Relaxed structures: BaAgAs

In BaAgAs, one As atom in 8 was replaced by Si, S or Se. All runs used one cell of 24 atoms, in which the atoms and the lattice relaxed.

BaAgAs (P63/mmc), relaxed in LDA (GPAW):
{"group": "P6_3/mmc", "cell": {"a": 4.513, "c": 8.842}, "sites": [["Ag", "2c", "1/3", "2/3", 0.25], ["As", "2d", "1/3", "2/3", 0.75], ["Ba", "2a", 0, 0, 0]]}

BaAgAs (P63/mmc), relaxed in PBE (SIESTA):
{"group": "P6_3/mmc", "cell": {"a": 4.689, "c": 9.032}, "sites": [["Ag", "2d", "1/3", "2/3", 0.75], ["As", "2c", "1/3", "2/3", 0.25], ["Ba", "2a", 0, 0, 0]]}

Si substituting for As in BaAgAs (P63/mmc), 1 in 8, spin-polarized, relaxed in r2SCAN (VASP):
{"group": "P-6m2", "cell": {"a": 9.195, "c": 9.146}, "sites": [["Ag", "1b", 0, 0, 0.5], ["Ag", "1c", "1/3", "2/3", 0], ["Ag", "3j", 0.3193, 0.1597, 0], ["Ag", "3k", 0.5005, 0.001, 0.5], ["As", "1d", "1/3", "2/3", 0.5], ["As", "3j", 0.501, 0.002, 0], ["As", "3k", 0.3343, 0.1672, 0.5], ["Ba", "2i", "2/3", "1/3", 0.2464], ["Ba", "6n", 0.1668, 0.3336, 0.2509], ["Si", "1a", 0, 0, 0]]}

Si substituting for As in BaAgAs (P63/mmc), 1 in 8, spin-polarized, relaxed in LDA (GPAW):
{"group": "P-6m2", "cell": {"a": 8.978, "c": 8.959}, "sites": [["Ag", "1a", 0, 0, 0], ["Ag", "1d", "1/3", "2/3", 0.5], ["Ag", "3j", 0.5004, 0.0009, 0], ["Ag", "3k", 0.3214, 0.1607, 0.5], ["As", "1c", "1/3", "2/3", 0], ["As", "3j", 0.3342, 0.1671, 0], ["As", "3k", 0.501, 0.002, 0.5], ["Ba", "2i", "2/3", "1/3", 0.2542], ["Ba", "6n", 0.1669, 0.3338, 0.2502], ["Si", "1b", 0, 0, 0.5]]}

Si substituting for As in BaAgAs (P63/mmc), 1 in 8, spin-polarized, relaxed in PBE (SIESTA):
{"group": "P-6m2", "cell": {"a": 9.321, "c": 9.152}, "sites": [["Ag", "1a", 0, 0, 0], ["Ag", "1d", "1/3", "2/3", 0.5], ["Ag", "3j", 0.5005, 0.0011, 0], ["Ag", "3k", 0.3188, 0.1594, 0.5], ["As", "1c", "1/3", "2/3", 0], ["As", "3j", 0.3343, 0.1671, 0], ["As", "3k", 0.5011, 0.0021, 0.5], ["Ba", "2i", "2/3", "1/3", 0.2534], ["Ba", "6n", 0.1667, 0.3333, 0.2487], ["Si", "1b", 0, 0, 0.5]]}

S substituting for As in BaAgAs (P63/mmc), 1 in 8, relaxed in r2SCAN (VASP):
{"group": "P-6m2", "cell": {"a": 9.228, "c": 9.013}, "sites": [["Ag", "1d", "1/3", "2/3", 0.5], ["Ag", "1e", "2/3", "1/3", 0], ["Ag", "3j", 0.1607, 0.3213, 0], ["Ag", "3k", 0.3343, 0.1672, 0.5], ["As", "1f", "2/3", "1/3", 0.5], ["As", "3j", 0.3374, 0.1687, 0], ["As", "3k", 0.1672, 0.3345, 0.5], ["Ba", "2g", 0, 0, 0.255], ["Ba", "6n", 0.0006, 0.5003, 0.2506], ["S", "1c", "1/3", "2/3", 0]]}

S substituting for As in BaAgAs (P63/mmc), 1 in 8, relaxed in LDA (GPAW):
{"group": "P-6m2", "cell": {"a": 8.989, "c": 8.859}, "sites": [["Ag", "1b", 0, 0, 0.5], ["Ag", "1c", "1/3", "2/3", 0], ["Ag", "3j", 0.3394, 0.1697, 0], ["Ag", "3k", 0.0004, 0.5002, 0.5], ["As", "1d", "1/3", "2/3", 0.5], ["As", "3j", 0.0027, 0.5014, 0], ["As", "3k", 0.3326, 0.1663, 0.5], ["Ba", "2i", "2/3", "1/3", 0.2533], ["Ba", "6n", 0.1663, 0.3327, 0.2508], ["S", "1a", 0, 0, 0]]}

S substituting for As in BaAgAs (P63/mmc), 1 in 8, relaxed in PBE (SIESTA):
{"group": "P-6m2", "cell": {"a": 9.369, "c": 9.001}, "sites": [["Ag", "1a", 0, 0, 0], ["Ag", "1d", "1/3", "2/3", 0.5], ["Ag", "3j", 0.0008, 0.5004, 0], ["Ag", "3k", 0.3413, 0.1707, 0.5], ["As", "1c", "1/3", "2/3", 0], ["As", "3j", 0.3323, 0.1661, 0], ["As", "3k", 0.0027, 0.5013, 0.5], ["Ba", "2i", "2/3", "1/3", 0.2462], ["Ba", "6n", 0.1667, 0.3334, 0.2493], ["S", "1b", 0, 0, 0.5]]}

Se substituting for As in BaAgAs (P63/mmc), 1 in 8, relaxed in r2SCAN (VASP):
{"group": "P-6m2", "cell": {"a": 9.259, "c": 9.041}, "sites": [["Ag", "1a", 0, 0, 0], ["Ag", "1d", "1/3", "2/3", 0.5], ["Ag", "3j", 0.0005, 0.5002, 0], ["Ag", "3k", 0.3524, 0.1762, 0.5], ["As", "1c", "1/3", "2/3", 0], ["As", "3j", 0.3317, 0.1658, 0], ["As", "3k", 0.0045, 0.5022, 0.5], ["Ba", "2i", "2/3", "1/3", 0.2432], ["Ba", "6n", 0.1674, 0.3349, 0.2482], ["Se", "1b", 0, 0, 0.5]]}

Se substituting for As in BaAgAs (P63/mmc), 1 in 8, relaxed in LDA (GPAW):
{"group": "P-6m2", "cell": {"a": 9.022, "c": 8.878}, "sites": [["Ag", "1b", 0, 0, 0.5], ["Ag", "1c", "1/3", "2/3", 0], ["Ag", "3j", 0.3475, 0.1737, 0], ["Ag", "3k", 0.0001, 0.5001, 0.5], ["As", "1d", "1/3", "2/3", 0.5], ["As", "3j", 0.0036, 0.5018, 0], ["As", "3k", 0.3322, 0.1661, 0.5], ["Ba", "2i", "2/3", "1/3", 0.2552], ["Ba", "6n", 0.1673, 0.3347, 0.252], ["Se", "1a", 0, 0, 0]]}

Se substituting for As in BaAgAs (P63/mmc), 1 in 8, relaxed in PBE (SIESTA):
{"group": "P-6m2", "cell": {"a": 9.401, "c": 9.029}, "sites": [["Ag", "1b", 0, 0, 0.5], ["Ag", "1c", "1/3", "2/3", 0], ["Ag", "3j", 0.3504, 0.1752, 0], ["Ag", "3k", 0.0004, 0.5002, 0.5], ["As", "1d", "1/3", "2/3", 0.5], ["As", "3j", 0.0038, 0.5019, 0], ["As", "3k", 0.3319, 0.166, 0.5], ["Ba", "2i", "2/3", "1/3", 0.2562], ["Ba", "6n", 0.1676, 0.3353, 0.2519], ["Se", "1a", 0, 0, 0]]}
